Relaxed structures from a DFT study of La on Al's site in AlF3 (R-3c)

They can include metastable forms and reference structures, such as a clean host or a free molecule. Learned potentials proposed many of the starting structures, and made any amorphous part.

A periodic cell (Al15F48La), relaxed in r2SCAN:
64
Lattice="-4.884 -8.4593 0 -9.768 0 0 -4.884 -2.8198 -8.323" pbc="T T T"
La -4.876 -2.81 -8.082
F -11.083 -8.199 -7.357
F -6.898 -5.51 -7.362
F -11.326 -3.225 -7.363
F -14.316 -9.912 -7.272
F -16.077 -8.033 -7.272
F -13.569 -7.444 -7.272
F -8.74 -7.142 -7.195
F -11.588 -5.781 -7.195
F -8.98 -3.999 -7.202
F -8.834 -9.497 -7.102
F -13.58 -4.511 -7.106
F -6.882 -2.918 -7.118
Al -14.653 -8.464 -6.265
Al -9.703 -8.301 -6.165
Al -12.11 -4.365 -6.169
Al -7.492 -4.257 -6.175
F -10.753 -9.568 -5.299
F -5.872 -4.541 -5.308
F -12.676 -2.817 -5.306
F -15.721 -9.481 -5.241
F -13.235 -8.88 -5.246
F -14.999 -7.03 -5.242
F -10.317 -6.989 -5.164
F -8.331 -5.436 -5.171
F -10.668 -4.49 -5.166
F -8.375 -8.634 -4.983
F -13.06 -5.345 -4.982
F -7.86 -2.937 -4.992
Al -12.204 -9.868 -4.174
Al -4.894 -5.641 -4.175
Al -12.211 -1.418 -4.172
Al -9.77 -5.638 -4.116
F -11.709 -8.363 -3.309
F -6.448 -5.963 -3.313
F -11.161 -2.6 -3.301
F -6.888 -8.505 -3.065
F -8.855 -6.782 -3.101
F -13.69 -6.708 -3.068
F -11.219 -5.863 -3.102
F -9.238 -4.273 -3.102
F -4.533 -4.238 -3.137
F -6.293 -2.426 -3.131
F -3.845 -1.808 -3.14
F -8.734 -1.717 -3.073
Al -12.16 -7.025 -2.142
Al -7.378 -7.021 -2.141
Al -9.771 -2.877 -2.138
Al -4.886 -2.824 -2.098
F -12.943 -8.283 -1.236
F -5.897 -7.072 -1.234
F -10.457 -1.569 -1.225
F -10.703 -7.355 -1.099
F -7.819 -5.592 -1.1
F -10.789 -3.981 -1.105
F -5.905 -3.887 -1.076
F -3.451 -3.182 -1.087
F -5.293 -1.404 -1.085
F -8.308 -8.119 -0.998
F -12.65 -5.675 -0.992
F -8.354 -3.135 -0.995
Al -7.292 -4.252 -0.009
Al -2.443 -4.195 -0.012
Al -4.92 -0.023 -0.013

A periodic cell (Al15F48La, charge +2), relaxed in r2SCAN:
64
Lattice="-4.884 -8.4593 0 -9.768 0 0 -4.884 -2.8198 -8.323" pbc="T T T"
Al -14.627 -11.265 -8.305
Al -7.37 -7.027 -8.236
La -9.754 -10.921 -7.763
F -11.038 -8.27 -7.319
F -11.265 -3.172 -7.33
F -14.26 -9.889 -7.219
F -16.132 -8.084 -7.173
F -13.564 -7.443 -7.23
F -8.827 -7.326 -7.189
F -6.991 -5.6 -7.232
F -13.523 -4.289 -7.217
F -8.961 -3.988 -7.166
F -11.601 -5.797 -7.144
F -6.858 -2.961 -7.135
Al -14.657 -8.459 -6.209
Al -12.092 -4.332 -6.184
Al -7.492 -4.261 -6.139
Al -9.868 -8.067 -5.998
F -10.713 -9.542 -5.327
F -8.435 -8.849 -5.347
F -5.873 -4.512 -5.286
F -12.703 -2.79 -5.32
F -15.685 -9.528 -5.162
F -13.192 -8.823 -5.177
F -14.99 -7.035 -5.171
F -8.359 -5.375 -5.094
F -10.679 -4.377 -5.121
F -10.405 -6.833 -5.007
F -13.1 -5.306 -5.046
F -7.83 -2.865 -4.987
Al -12.13 -9.824 -4.202
Al -2.467 -1.439 -4.161
Al -4.878 -5.614 -4.144
Al -9.76 -5.441 -4.008
F -11.636 -8.297 -3.273
F -7.041 -8.425 -3.203
F -6.397 -5.938 -3.231
F -3.924 -1.758 -3.181
F -8.932 -1.741 -3.163
F -4.532 -4.194 -3.113
F -11.272 -2.52 -3.077
F -6.361 -2.363 -3.066
F -13.6 -6.67 -3.009
F -8.871 -6.655 -3.049
F -11.235 -5.649 -3.034
F -9.28 -4.105 -2.99
Al -7.37 -7.011 -2.127
Al -12.045 -6.882 -2.14
Al -4.892 -2.79 -2.057
F -8.473 -0.694 -1.98
Al -9.941 -2.85 -1.879
F -5.846 -7.25 -1.25
F -10.614 -7.244 -1.092
F -5.286 -1.348 -1.065
F -8.277 -8.106 -0.99
F -7.745 -5.605 -1.04
F -5.921 -3.842 -1.023
F -3.47 -3.191 -1.024
F -12.724 -8.083 -0.902
F -12.697 -5.712 -0.862
F -10.826 -4.031 -0.95
F -8.4 -3.104 -0.947
F -10.438 -1.503 -0.887
Al -7.334 -4.215 -0.005

A periodic cell (Al15F48La, charge +2, atomic moments summing to 1.9 μB), relaxed in r2SCAN:
64
Lattice="-4.884 -8.4593 0 -9.768 0 0 -4.884 -2.8198 -8.323" pbc="T T T"
Al -7.325 -7.034 -8.319
Al -9.77 -2.819 -8.321
La -4.899 -2.829 -8.275
F -11.105 -8.179 -7.37
F -6.867 -5.518 -7.374
F -11.295 -3.195 -7.363
F -14.279 -9.894 -7.254
F -16.066 -8.041 -7.266
F -13.571 -7.426 -7.243
F -8.725 -7.201 -7.18
F -11.646 -5.73 -7.209
F -8.898 -3.958 -7.206
F -8.95 -9.591 -7.071
F -13.626 -4.403 -7.055
F -6.758 -2.907 -7.027
Al -14.651 -8.455 -6.249
Al -9.743 -8.31 -6.163
Al -12.09 -4.302 -6.166
Al -7.449 -4.295 -6.162
F -10.792 -9.528 -5.269
F -5.874 -4.56 -5.269
F -12.66 -2.8 -5.289
F -15.728 -9.469 -5.234
F -13.256 -8.875 -5.195
F -14.998 -7.031 -5.208
F -10.345 -6.983 -5.183
F -8.317 -5.463 -5.186
F -10.644 -4.474 -5.187
F -8.394 -8.656 -4.993
F -13.065 -5.336 -5.014
F -7.858 -2.926 -5.007
Al -12.206 -9.863 -4.159
Al -4.881 -5.636 -4.162
Al -12.208 -1.414 -4.168
Al -9.769 -5.642 -4.149
F -11.697 -8.354 -3.286
F -6.462 -5.941 -3.301
F -11.136 -2.622 -3.339
F -6.885 -8.484 -3.054
F -8.886 -6.807 -3.12
F -13.661 -6.703 -3.057
F -11.218 -5.822 -3.118
F -9.192 -4.296 -3.124
F -4.532 -4.241 -3.115
F -6.274 -2.402 -3.131
F -3.806 -1.811 -3.103
F -8.732 -1.742 -3.052
Al -7.43 -6.992 -2.154
Al -9.783 -2.949 -2.163
Al -12.108 -6.977 -2.139
Al -4.879 -2.817 -2.077
F -12.843 -8.323 -1.256
F -5.879 -6.941 -1.292
F -10.553 -1.643 -1.276
F -10.656 -7.326 -1.103
F -7.859 -5.567 -1.106
F -10.809 -4.038 -1.134
F -5.95 -3.851 -1.08
F -3.464 -3.21 -1.056
F -5.257 -1.378 -1.075
F -8.239 -8.096 -0.957
F -8.414 -3.108 -0.959
F -12.663 -5.72 -0.949
Al -7.319 -4.233 -0.003

A periodic cell (Al15F48La, charge +1, atomic moments summing to 1 μB), relaxed in r2SCAN:
64
Lattice="-4.884 -8.4593 0 -9.768 0 0 -4.884 -2.8198 -8.323" pbc="T T T"
Al -7.327 -7.013 -8.32
La -4.893 -2.846 -8.165
F -11.098 -8.19 -7.363
F -6.878 -5.494 -7.368
F -11.306 -3.212 -7.363
F -14.297 -9.897 -7.265
F -16.071 -8.025 -7.265
F -13.567 -7.43 -7.256
F -8.732 -7.166 -7.182
F -11.602 -5.758 -7.2
F -8.931 -3.968 -7.205
F -8.917 -9.544 -7.099
F -13.595 -4.484 -7.074
F -6.83 -2.881 -7.057
Al -14.651 -8.453 -6.256
Al -9.729 -8.301 -6.168
Al -12.084 -4.338 -6.166
Al -7.47 -4.268 -6.16
F -10.775 -9.54 -5.274
F -5.868 -4.537 -5.292
F -12.665 -2.813 -5.305
F -15.722 -9.475 -5.24
F -13.247 -8.874 -5.214
F -14.997 -7.022 -5.225
F -10.331 -6.987 -5.167
F -8.322 -5.448 -5.178
F -10.646 -4.482 -5.171
F -8.381 -8.652 -5.005
F -13.057 -5.343 -4.995
F -7.869 -2.93 -4.992
Al -12.207 -9.864 -4.164
Al -4.891 -5.633 -4.164
Al -12.207 -1.419 -4.176
Al -9.764 -5.643 -4.127
F -11.711 -8.359 -3.283
F -6.454 -5.945 -3.305
F -11.145 -2.614 -3.325
F -6.89 -8.491 -3.072
F -8.867 -6.798 -3.109
F -13.674 -6.7 -3.058
F -11.217 -5.841 -3.106
F -9.21 -4.289 -3.107
F -4.524 -4.236 -3.125
F -6.281 -2.413 -3.134
F -3.822 -1.808 -3.126
F -8.734 -1.73 -3.06
Al -9.778 -2.916 -2.155
Al -12.136 -6.993 -2.131
Al -7.398 -7.003 -2.149
Al -4.88 -2.817 -2.089
F -5.878 -7.031 -1.267
F -10.506 -1.601 -1.264
F -12.897 -8.3 -1.236
F -10.681 -7.333 -1.099
F -7.83 -5.58 -1.101
F -10.8 -4.001 -1.117
F -5.928 -3.865 -1.08
F -3.456 -3.19 -1.069
F -5.271 -1.385 -1.082
F -8.271 -8.105 -0.98
F -12.655 -5.688 -0.966
F -8.387 -3.115 -0.972
Al -7.302 -4.242 -0.005
Al -4.901 -0.003 -0.009

A periodic cell (Al37F114La), relaxed in r2SCAN:
152
Lattice="0 0 -12.4844 7.326 9.8692 4.1615 12.21 -1.4099 -4.1615" pbc="T T T"
F 13.087 0.354 -15.405
Al 12.266 1.571 -14.458
F 11.207 0.337 -13.564
F 6.326 0.319 -13.501
F 8.762 1.025 -13.533
F 11.697 2.892 -13.462
F 13.619 1.233 -13.299
Al 4.864 0.002 -12.48
Al 9.759 -0.006 -12.464
Al 12.212 4.282 -12.442
La 0.003 0.003 -12.285
F 10.199 1.432 -11.468
F 8.332 3.133 -11.456
F 5.883 3.872 -11.461
F 17.491 5.712 -11.458
F 10.795 -1.039 -11.434
F 8.329 -0.295 -11.383
F 5.254 1.398 -11.42
F 3.418 3.178 -11.425
F 13.225 3.187 -11.43
F 10.768 3.944 -11.415
F 15.673 3.905 -11.428
F 12.657 5.676 -11.429
F 15.462 7.271 -11.357
F 17.572 8.327 -11.25
Al 4.854 2.836 -10.403
Al 9.765 2.83 -10.407
Al 14.66 2.823 -10.395
Al 12.208 7.075 -10.395
Al 16.925 7.014 -10.299
F 2.014 -0.008 -9.402
F 6.861 0.003 -9.365
F 11.808 0.003 -9.369
F 3.833 1.765 -9.371
F 8.74 1.756 -9.376
F 13.647 1.758 -9.359
F 6.289 2.491 -9.374
F 11.223 2.501 -9.409
F 9.331 4.235 -9.363
F 6.317 5.875 -9.404
F 11.194 5.981 -9.38
F 11.772 8.47 -9.358
F 4.439 4.226 -9.34
F 14.196 4.217 -9.342
F 16.062 5.863 -9.3
F 8.738 6.713 -9.347
F 13.63 6.711 -9.341
F 16.543 8.357 -9.143
Al 2.442 1.417 -8.301
Al 7.295 1.427 -8.348
Al 12.197 1.421 -8.336
Al 9.788 5.636 -8.317
Al 14.602 5.613 -8.281
Al 4.895 5.651 -8.319
F 10.663 1.124 -7.438
F 3.466 0.315 -7.306
F 8.256 0.32 -7.308
F 13.233 0.366 -7.29
F 1.03 1.036 -7.272
F 5.872 1.082 -7.296
F 7.738 2.832 -7.299
F 12.616 2.807 -7.274
F 10.768 4.504 -7.298
F 15.616 4.531 -7.253
F 5.91 4.614 -7.259
F 8.37 5.314 -7.264
F 13.172 5.3 -7.268
F 15.043 7.038 -7.269
F 13.196 8.799 -7.266
F 10.721 9.471 -7.297
F 2.909 2.798 -7.219
F 10.388 6.934 -7.196
F 8.415 8.229 -7.085
Al 9.697 0.057 -6.322
Al 4.894 -0.007 -6.245
Al 7.356 4.242 -6.243
Al 12.185 4.213 -6.233
Al 14.641 8.462 -6.234
Al 9.878 8.327 -6.136
F 11.174 -0.034 -5.409
F 6.328 -0.334 -5.202
F 4.477 1.418 -5.216
F 14.233 1.387 -5.185
F 9.254 1.456 -5.243
F 11.196 3.138 -5.196
F 6.34 3.172 -5.213
F 3.899 3.922 -5.202
F 8.767 3.907 -5.178
F 13.64 3.881 -5.219
F 11.789 5.627 -5.18
F 16.639 5.646 -5.247
F 6.938 5.662 -5.211
F 13.667 7.364 -5.18
F 18.509 7.401 -5.207
F 6.311 8.123 -5.241
F 16.071 8.118 -5.199
F 11.307 8.157 -5.139
F 8.908 7.324 -4.979
Al 4.915 2.833 -4.186
Al 9.773 2.799 -4.157
Al 14.64 2.836 -4.156
Al 17.087 7.031 -4.175
Al 7.332 7.041 -4.141
Al 12.254 7.017 -4.119
F 2.968 0.068 -3.278
F 7.744 -0.041 -3.103
F 5.911 1.747 -3.138
F 10.855 1.727 -3.136
F 8.369 2.438 -3.097
F 3.476 2.555 -3.147
F 5.328 4.237 -3.134
F 10.198 4.206 -3.103
F 15.133 4.251 -3.137
F 8.296 5.946 -3.06
F 13.239 5.935 -3.107
F 5.866 6.704 -3.145
F 10.799 6.686 -3.107
F 15.676 6.7 -3.114
F 12.684 8.435 -3.092
F 7.708 8.454 -3.111
F 17.482 8.454 -3.128
F 13.217 2.709 -3.034
Al 2.528 1.438 -2.162
Al 7.322 1.373 -2.081
Al 4.872 5.629 -2.084
Al 9.766 5.625 -2.072
Al 14.675 5.624 -2.072
Al 7.325 9.867 -2.069
F 1.712 0.201 -1.25
F 3.96 1.122 -1.082
F 6.904 2.789 -1.051
F 6.315 5.279 -1.053
F 14.235 7.049 -1.057
F 11.206 8.764 -1.087
F 8.772 4.528 -1.04
F 3.872 4.55 -1.041
F 13.648 4.574 -1.018
F 11.205 5.332 -1.019
F 16.101 5.304 -1.036
F 9.35 7.036 -1.037
F 16.097 8.811 -1.024
F 8.751 9.506 -1.046
Al 7.322 4.193 -0.024
Al 14.639 8.439 0.006
Al 9.784 8.46 -0.014
F 5.901 7.264 0.888
F 7.799 5.578 1.015
F 10.776 7.404 1.047
F 8.354 8.091 1.034
F 13.168 8.157 1.024
Al 7.308 6.958 2.002
F 6.651 8.283 2.919

A periodic cell (Al15F48La), relaxed in HSE06:
64
Lattice="-4.884 -8.4593 0 -9.768 0 0 -4.884 -2.8198 -8.323" pbc="T T T"
La -4.879 -2.814 -8.087
F -11.082 -8.193 -7.362
F -6.906 -5.509 -7.365
F -11.323 -3.232 -7.366
F -14.326 -9.911 -7.271
F -16.072 -8.024 -7.272
F -13.565 -7.456 -7.273
F -8.738 -7.154 -7.197
F -11.601 -5.782 -7.194
F -8.975 -3.988 -7.197
F -8.863 -9.514 -7.106
F -13.58 -4.481 -7.109
F -6.859 -2.932 -7.118
Al -14.654 -8.463 -6.264
Al -9.705 -8.308 -6.169
Al -12.114 -4.362 -6.171
Al -7.488 -4.256 -6.174
F -10.768 -9.563 -5.308
F -5.875 -4.552 -5.307
F -12.663 -2.813 -5.308
F -15.726 -9.466 -5.236
F -13.244 -8.891 -5.243
F -14.984 -7.03 -5.239
F -10.305 -6.993 -5.167
F -8.331 -5.427 -5.167
F -10.675 -4.499 -5.167
F -8.381 -8.644 -4.985
F -13.068 -5.337 -4.988
F -7.853 -2.936 -4.994
Al -12.205 -9.869 -4.175
Al -4.892 -5.64 -4.174
Al -12.212 -1.418 -4.172
Al -9.769 -5.639 -4.118
F -11.719 -8.364 -3.311
F -6.437 -5.974 -3.309
F -11.154 -2.588 -3.303
F -6.899 -8.507 -3.06
F -8.849 -6.775 -3.102
F -13.685 -6.698 -3.064
F -11.214 -5.87 -3.103
F -9.247 -4.274 -3.103
F -4.547 -4.238 -3.133
F -6.286 -2.414 -3.131
F -3.836 -1.818 -3.138
F -8.728 -1.725 -3.069
Al -12.156 -7.025 -2.144
Al -7.379 -7.02 -2.14
Al -9.772 -2.881 -2.139
Al -4.886 -2.822 -2.097
F -12.954 -8.269 -1.241
F -5.904 -7.091 -1.234
F -10.44 -1.569 -1.228
F -10.703 -7.363 -1.101
F -7.81 -5.589 -1.1
F -10.792 -3.971 -1.099
F -5.915 -3.875 -1.079
F -3.456 -3.19 -1.085
F -5.28 -1.401 -1.083
F -8.306 -8.106 -0.987
F -12.638 -5.679 -0.989
F -8.363 -3.141 -0.989
Al -7.294 -4.251 -0.009
Al -2.445 -4.196 -0.011
Al -4.918 -0.022 -0.011

A periodic cell (Al15F48La, charge +1, net moment 1 μB), relaxed in HSE06:
64
Lattice="-4.884 -8.4593 0 -9.768 0 0 -4.884 -2.8198 -8.323" pbc="T T T"
La -5.094 -2.797 -8.097
F -6.799 -5.502 -7.469
F -11.049 -8.184 -7.38
F -16.04 -8.038 -7.305
F -13.549 -7.474 -7.284
F -8.899 -4.09 -7.251
F -11.231 -3.251 -7.341
F -14.266 -9.953 -7.223
F -8.668 -7.143 -7.184
F -11.64 -5.772 -7.204
F -13.56 -4.347 -7.162
F -8.912 -9.556 -7.118
F -7.001 -2.828 -6.694
Al -14.629 -8.469 -6.269
Al -9.671 -8.293 -6.184
Al -7.507 -4.514 -6.222
Al -12.114 -4.337 -6.187
F -10.756 -9.515 -5.264
F -14.99 -7.035 -5.259
F -5.948 -4.601 -5.325
F -12.623 -2.802 -5.309
F -15.686 -9.459 -5.228
F -13.194 -8.846 -5.211
F -10.332 -7.019 -5.16
F -10.681 -4.539 -5.165
F -8.361 -5.518 -5.141
F -7.957 -2.906 -5.064
F -8.347 -8.64 -5.019
F -13.113 -5.321 -5.042
Al -14.652 -5.67 -4.17
Al -12.188 -1.418 -4.184
Al -12.129 -9.713 -4.102
Al -9.839 -5.686 -4.082
F -6.463 -5.976 -3.351
F -11.121 -2.593 -3.318
F -11.665 -8.324 -3.18
F -9.219 -4.286 -3.159
F -4.563 -4.249 -3.156
F -6.279 -2.42 -3.194
F -3.822 -1.831 -3.164
F -6.914 -8.506 -3.054
F -8.899 -6.807 -3.064
F -13.672 -6.717 -3.075
F -11.258 -5.866 -3.052
F -8.674 -1.776 -3.144
Al -7.386 -7.002 -2.168
Al -9.75 -2.909 -2.165
Al -4.87 -2.823 -2.12
Al -12.199 -7.016 -2.048
F -5.88 -7.026 -1.295
F -10.39 -1.569 -1.278
F -10.781 -4.001 -1.152
F -13.045 -8.226 -1.125
F -7.804 -5.583 -1.12
F -5.914 -3.844 -1.094
F -3.442 -3.197 -1.097
F -5.248 -1.373 -1.13
F -10.713 -7.34 -1.037
F -12.694 -5.673 -0.97
F -8.364 -3.153 -1.014
F -8.225 -8.106 -0.915
Al -12.185 -4.233 -0.063
Al -7.287 -4.244 -0.024
Al -4.898 -0.027 -0.012

A periodic cell (Al15F48La, charge +2), relaxed in HSE06:
64
Lattice="-4.884 -8.4593 0 -9.768 0 0 -4.884 -2.8198 -8.323" pbc="T T T"
Al -12.212 -7.028 -8.283
Al -9.748 -2.818 -8.284
Al -7.389 -7.093 -8.204
La -9.466 -10.84 -7.922
F -14.326 -9.852 -7.257
F -11.072 -8.22 -7.262
F -7.029 -5.617 -7.265
F -11.29 -3.198 -7.317
F -13.601 -7.411 -7.225
F -8.856 -7.337 -7.206
F -16.148 -8.061 -7.09
F -11.623 -5.777 -7.117
F -13.575 -4.286 -7.106
F -8.867 -3.867 -7.122
F -6.553 -3.04 -7.095
Al -14.645 -8.466 -6.198
Al -7.399 -4.249 -6.151
Al -12.117 -4.333 -6.135
Al -9.842 -8.061 -5.987
F -10.594 -9.577 -5.364
F -13.119 -8.908 -5.285
F -8.387 -8.803 -5.329
F -5.867 -4.624 -5.258
F -12.678 -2.772 -5.271
F -15.664 -9.546 -5.135
F -14.917 -7.098 -5.087
F -8.368 -5.295 -5.076
F -10.71 -4.374 -5.066
F -10.361 -6.827 -4.988
F -13.081 -5.315 -4.986
F -7.737 -2.857 -4.971
Al -11.979 -9.822 -4.299
Al -4.876 -5.617 -4.115
Al -2.461 -1.423 -4.134
Al -9.768 -5.417 -3.969
F -11.679 -8.322 -3.372
F -7.091 -8.4 -3.183
F -6.394 -5.954 -3.203
F -14.396 -8.784 -3.085
F -4.585 -4.16 -3.135
F -3.903 -1.765 -3.143
F -8.841 -1.537 -3.081
F -8.863 -6.6 -3.011
F -9.301 -4.019 -2.98
F -11.223 -2.454 -3.007
F -6.352 -2.312 -3.032
F -13.604 -6.56 -2.944
F -11.21 -5.738 -2.942
Al -12.091 -7.028 -2.102
Al -7.389 -6.986 -2.084
Al -4.885 -2.809 -2.035
Al -9.967 -2.897 -1.763
F -12.875 -8.364 -1.255
F -5.887 -7.234 -1.214
F -10.664 -7.383 -1.095
F -3.445 -3.317 -1.063
F -8.282 -8.079 -0.953
F -7.757 -5.577 -1.005
F -5.932 -3.847 -1.008
F -5.203 -1.42 -0.983
F -10.831 -4.099 -0.898
F -8.388 -3.093 -0.927
F -10.281 -1.454 -0.904
F -12.698 -5.882 -0.714

A periodic cell (Al15F48La, charge +1, net moment 1 μB), relaxed in HSE06:
64
Lattice="-4.884 -8.4593 0 -9.768 0 0 -4.884 -2.8198 -8.323" pbc="T T T"
La -4.915 -2.854 -8.189
F -11.094 -8.163 -7.351
F -6.88 -5.476 -7.389
F -11.296 -3.217 -7.379
F -14.316 -9.894 -7.264
F -16.066 -8.007 -7.26
F -13.565 -7.436 -7.254
F -8.717 -7.185 -7.184
F -11.614 -5.743 -7.199
F -8.91 -3.951 -7.201
F -8.966 -9.583 -7.098
F -13.585 -4.444 -7.066
F -6.809 -2.844 -7.021
Al -14.65 -8.448 -6.251
Al -9.717 -8.315 -6.168
Al -12.06 -4.321 -6.17
Al -7.467 -4.293 -6.167
F -5.88 -4.547 -5.304
F -12.627 -2.815 -5.308
F -15.715 -9.453 -5.226
F -10.79 -9.515 -5.242
F -13.245 -8.874 -5.208
F -14.988 -7.017 -5.219
F -10.314 -6.995 -5.163
F -8.313 -5.454 -5.176
F -10.637 -4.498 -5.173
F -8.38 -8.659 -5.007
F -13.082 -5.331 -5.026
F -7.861 -2.929 -5.025
Al -17.088 -9.871 -4.172
Al -12.212 -9.867 -4.164
Al -4.912 -5.632 -4.159
Al -9.755 -5.657 -4.127
F -6.453 -5.953 -3.305
F -11.147 -2.618 -3.326
F -11.737 -8.364 -3.241
F -6.904 -8.492 -3.055
F -8.864 -6.796 -3.097
F -13.66 -6.676 -3.059
F -11.219 -5.845 -3.115
F -9.213 -4.299 -3.114
F -4.542 -4.236 -3.135
F -6.29 -2.405 -3.131
F -8.732 -1.762 -3.087
F -3.824 -1.825 -3.136
Al -9.787 -2.932 -2.161
Al -12.139 -6.96 -2.118
Al -7.387 -7 -2.142
Al -4.881 -2.816 -2.093
F -12.908 -8.335 -1.265
F -10.484 -1.604 -1.282
F -5.887 -7.038 -1.244
F -10.696 -7.341 -1.103
F -7.821 -5.574 -1.103
F -10.808 -4.007 -1.119
F -5.934 -3.847 -1.081
F -3.461 -3.21 -1.074
F -5.247 -1.378 -1.082
F -8.268 -8.087 -0.962
F -8.399 -3.127 -0.974
F -12.656 -5.707 -0.948
Al -9.775 -8.457 -0.013
Al -7.302 -4.238 -0.004
Al -2.442 -4.197 -0.001

A periodic cell (Al15F48La, charge +2, net moment 2 μB), relaxed in HSE06:
64
Lattice="-4.884 -8.4593 0 -9.768 0 0 -4.884 -2.8198 -8.323" pbc="T T T"
La -10.01 -11.129 -8.294
Al -9.78 -2.862 -8.266
F -11.065 -8.2 -7.427
F -6.781 -5.546 -7.433
F -11.269 -3.177 -7.366
F -16.026 -8.059 -7.272
F -11.717 -5.686 -7.284
F -14.243 -9.958 -7.185
F -13.551 -7.459 -7.242
F -8.669 -7.19 -7.182
F -8.867 -4.061 -7.198
F -8.957 -9.613 -7.088
F -13.679 -4.134 -7.142
F -6.819 -2.934 -6.656
Al -12.158 -4.25 -6.254
Al -14.623 -8.472 -6.23
Al -9.685 -8.308 -6.176
Al -7.465 -4.545 -6.202
F -10.768 -9.491 -5.26
F -12.63 -2.781 -5.283
F -15.686 -9.435 -5.17
F -13.192 -8.831 -5.173
F -14.988 -7.04 -5.182
F -10.372 -6.985 -5.227
F -5.969 -4.7 -5.181
F -10.694 -4.487 -5.246
F -8.349 -5.536 -5.122
F -13.045 -5.331 -5.13
F -7.898 -2.896 -5.068
F -8.359 -8.634 -5.001
Al -14.484 -5.648 -4.225
Al -9.898 -5.638 -4.168
Al -12.206 -1.418 -4.172
Al -12.111 -9.71 -4.084
F -11.133 -2.581 -3.3
F -11.615 -8.315 -3.179
F -6.46 -5.933 -3.211
F -9.234 -4.298 -3.188
F -4.517 -4.265 -3.154
F -6.254 -2.412 -3.17
F -8.999 -6.824 -3.118
F -13.618 -6.71 -3.089
F -11.275 -5.819 -3.089
F -8.666 -1.799 -3.148
F -3.815 -1.82 -3.12
F -6.971 -8.456 -2.994
Al -9.765 -2.938 -2.173
Al -7.639 -7.059 -2.112
Al -12.109 -7.006 -2.057
Al -4.862 -2.833 -2.092
F -5.89 -6.733 -1.596
F -10.388 -1.59 -1.264
F -12.991 -8.224 -1.166
F -10.619 -7.343 -1.053
F -7.922 -5.63 -1.089
F -10.783 -4.027 -1.147
F -5.951 -3.877 -1.121
F -3.449 -3.238 -1.069
F -5.208 -1.383 -1.075
F -8.388 -3.171 -1.025
F -12.663 -5.721 -0.945
F -8.139 -8.139 -0.808
Al -12.17 -4.26 -0.038
Al -7.323 -4.229 -0.02

A periodic cell (Al15F48La, charge +2), relaxed in DD-RSH-CAM:
64
Lattice="-4.884 -8.4593 0 -9.768 0 0 -4.884 -2.8198 -8.323" pbc="T T T"
Al -7.356 -7.098 -8.307
Al -12.26 -7.004 -8.295
Al -9.752 -2.817 -8.292
La -9.786 -10.708 -7.808
F -14.457 -9.856 -7.284
F -11.031 -8.087 -7.309
F -16.011 -7.944 -7.268
F -7.258 -5.679 -7.269
F -11.245 -3.227 -7.344
F -8.73 -7.771 -7.212
F -13.512 -7.554 -7.214
F -6.7 -3.181 -7.189
F -11.801 -5.717 -7.127
F -13.555 -4.018 -7.119
F -8.919 -3.826 -7.093
Al -14.669 -8.457 -6.225
Al -7.483 -4.305 -6.153
Al -12.14 -4.253 -6.145
Al -9.891 -8.095 -5.949
F -10.83 -9.493 -5.425
F -5.935 -4.7 -5.34
F -12.573 -2.717 -5.272
F -15.821 -9.324 -5.196
F -13.302 -9.012 -5.234
F -14.846 -7.05 -5.178
F -8.571 -8.859 -5.12
F -8.397 -5.307 -5.083
F -10.729 -4.42 -5.134
F -10.316 -6.797 -5.026
F -13.17 -5.171 -5.011
F -7.671 -2.928 -5.006
Al -4.92 -5.624 -4.174
Al -7.349 -9.838 -4.119
Al -7.386 -1.429 -4.149
Al -9.761 -5.38 -4.02
F -11.817 -8.276 -3.372
F -6.409 -6.041 -3.3
F -7.178 -8.404 -3.12
F -11.198 -5.678 -3.059
F -4.748 -4.229 -3.124
F -11.117 -2.311 -3.134
F -6.211 -2.197 -3.115
F -3.774 -1.943 -3.091
F -13.6 -6.585 -3.002
F -8.88 -6.537 -3.023
F -9.354 -4.056 -3.013
F -8.7 -1.718 -3.024
Al -12.039 -6.899 -2.274
Al -7.419 -6.954 -2.135
Al -4.899 -2.826 -2.07
Al -9.835 -2.685 -1.968
F -13.048 -8.427 -1.317
F -5.913 -7.223 -1.3
F -10.803 -7.523 -1.187
F -7.652 -5.545 -1.061
F -10.956 -3.771 -1.063
F -7.422 -1.05 -1.125
F -6.081 -3.656 -1.038
F -3.639 -3.503 -1.018
F -5.031 -1.414 -1.005
F -10.162 -1.317 -0.966
F -8.347 -7.932 -0.935
F -12.563 -5.89 -0.89
F -8.53 -3.204 -0.861
